Relaxed structures: Fe2RhPd

In Fe2RhPd, one Pd atom in 8 was replaced by Pt or Au. All runs used one cell of 32 atoms, in which the atoms and the lattice relaxed.

Fe2RhPd (P4/mmm), spin-polarized, relaxed in PBEsol:
{"group": "P4/mmm", "cell": {"a": 2.7, "c": 7.074}, "sites": [["Fe", "2g", 0, 0, 0.2412], ["Pd", "1d", 0.5, 0.5, 0.5], ["Rh", "1c", 0.5, 0.5, 0]]}

Pt substituting for Pd in Fe2RhPd (P4/mmm), 1 in 8, spin-polarized, relaxed in PBEsol:
{"group": "I4/mmm", "cell": {"a": 7.638, "c": 14.148}, "sites": [["Fe", "16n", 0, 0.2491, 0.3708], ["Fe", "16n", 0, 0.25, 0.1296], ["Pd", "2a", 0, 0, 0], ["Pd", "4c", 0, 0.5, 0], ["Pd", "8h", 0.2494, 0.2494, 0], ["Pt", "2b", 0, 0, 0.5], ["Rh", "4d", 0, 0.5, 0.25], ["Rh", "4e", 0, 0, 0.2493], ["Rh", "8f", 0.25, 0.25, 0.25]]}

Au substituting for Pd in Fe2RhPd (P4/mmm), 1 in 8, spin-polarized, relaxed in PBEsol:
{"group": "I4/mmm", "cell": {"a": 7.636, "c": 14.221}, "sites": [["Au", "2b", 0, 0, 0.5], ["Fe", "16n", 0, 0.2496, 0.1298], ["Fe", "16n", 0, 0.2527, 0.3693], ["Pd", "2a", 0, 0, 0], ["Pd", "4c", 0, 0.5, 0], ["Pd", "8h", 0.2488, 0.2488, 0], ["Rh", "4d", 0, 0.5, 0.25], ["Rh", "4e", 0, 0, 0.2502], ["Rh", "8f", 0.25, 0.25, 0.25]]}
